Relaxed structures: HfZrO3Te

One point defect at a time was put into a sheet of HfZrO3Te: O vacancy (site 3 of 3); Hf vacancy; Zr vacancy. The perfect cell has 24 atoms. Its lattice was held, and the atoms relaxed.

A sheet of HfZrO3Te, relaxed in PBEsol (VASP):
24
Lattice="-3.9804 6.4242 0 -3.9804 -6.4242 0 0 0 18.6817" pbc="T T F"
O -3.98 -4.818 6.489
O -3.98 -1.606 6.489
O -3.98 1.606 6.489
O -3.98 4.818 6.489
Hf -3.98 -3.212 7.578
Hf -3.98 0 7.578
Hf 0 0 7.578
Hf -3.98 3.212 7.578
O -1.99 -3.212 8.248
O -5.971 0 8.248
O -1.99 0 8.248
O -1.99 3.212 8.248
O -3.98 -4.818 9.211
O -3.98 -1.606 9.211
O -3.98 1.606 9.211
O -3.98 4.818 9.211
Zr -5.971 -1.606 9.871
Zr -1.99 -1.606 9.871
Zr -5.971 1.606 9.871
Zr -1.99 1.606 9.871
Te -1.99 -3.212 12.201
Te -5.971 0 12.201
Te -1.99 0 12.201
Te -1.99 3.212 12.201

A neutral O vacancy (site 3 of 3) in a sheet of HfZrO3Te, 24-atom cell, relaxed in PBEsol (VASP):
23
Lattice="-3.9804 6.4242 0 -3.9804 -6.4242 0 0 0 18.6817" pbc="T T F"
O -3.98 -1.649 6.488
O -3.98 1.606 6.487
O -3.98 4.861 6.488
Hf -3.98 -6.408 7.605
Hf -3.98 -3.228 7.605
Hf -3.98 -0.012 7.564
Hf -3.98 3.224 7.564
O -5.969 -3.211 8.239
O -1.992 -3.211 8.239
O -5.972 -0.001 8.239
O -1.988 -0.001 8.239
O -3.98 -4.818 9.227
O -3.98 -1.609 9.221
O -3.98 1.606 9.185
O -3.98 4.821 9.221
Zr -5.971 -1.606 9.874
Zr -1.99 -1.606 9.874
Zr -5.962 1.606 9.874
Zr -1.998 1.606 9.874
Te -1.992 -3.213 12.204
Te -5.972 0.001 12.204
Te -1.989 0.001 12.204
Te -1.989 3.211 12.204

A neutral Hf vacancy in a sheet of HfZrO3Te, 24-atom cell, spin-polarized, relaxed in PBEsol (VASP):
23
Lattice="-3.9804 6.4242 0 -3.9804 -6.4242 0 0 0 18.6817" pbc="T T F"
O -3.993 -4.689 6.281
O -3.993 4.694 6.281
O -3.995 -1.585 6.581
O -3.995 1.59 6.581
Hf -3.996 -3.347 7.465
Hf -3.996 3.352 7.465
Hf -3.996 0.002 7.629
O -2.006 -3.21 8.343
O -2.006 3.215 8.343
O -5.909 0.002 8.52
O -2.083 0.002 8.52
O -3.996 -4.568 9.344
O -3.996 4.573 9.344
O -3.996 -1.613 9.383
O -3.996 1.618 9.383
Zr -6.014 -1.601 9.723
Zr -1.977 -1.601 9.723
Zr -6.014 1.606 9.723
Zr -1.977 1.606 9.723
Te -2.005 -3.21 12.217
Te -6.222 0.002 12.198
Te -1.769 0.002 12.198
Te -2.005 3.215 12.217

A neutral Zr vacancy in a sheet of HfZrO3Te, 24-atom cell, spin-polarized, relaxed in PBEsol (VASP):
23
Lattice="-3.9804 6.4242 0 -3.9804 -6.4242 0 0 0 18.6817" pbc="T T F"
O -4.027 -4.818 6.448
O -3.933 1.606 6.448
O -3.98 -1.606 6.558
O -3.98 4.818 6.558
Hf -3.968 -6.381 7.6
Hf -3.968 -3.255 7.6
Hf -3.993 0.043 7.6
Hf -3.993 3.169 7.6
O -1.99 -3.127 8.194
O -5.971 -0.085 8.194
O -5.971 -3.098 8.408
O -1.99 -0.114 8.408
O -4.118 -4.818 9.091
O -3.843 1.606 9.091
O -3.98 -1.606 9.288
O -3.98 4.818 9.288
Zr -1.99 -1.825 9.775
Zr -5.971 -1.387 9.775
Zr -1.99 1.606 9.798
Te -5.971 -3.087 12.175
Te -1.99 -0.125 12.175
Te -5.971 0.155 12.217
Te -5.971 3.057 12.217
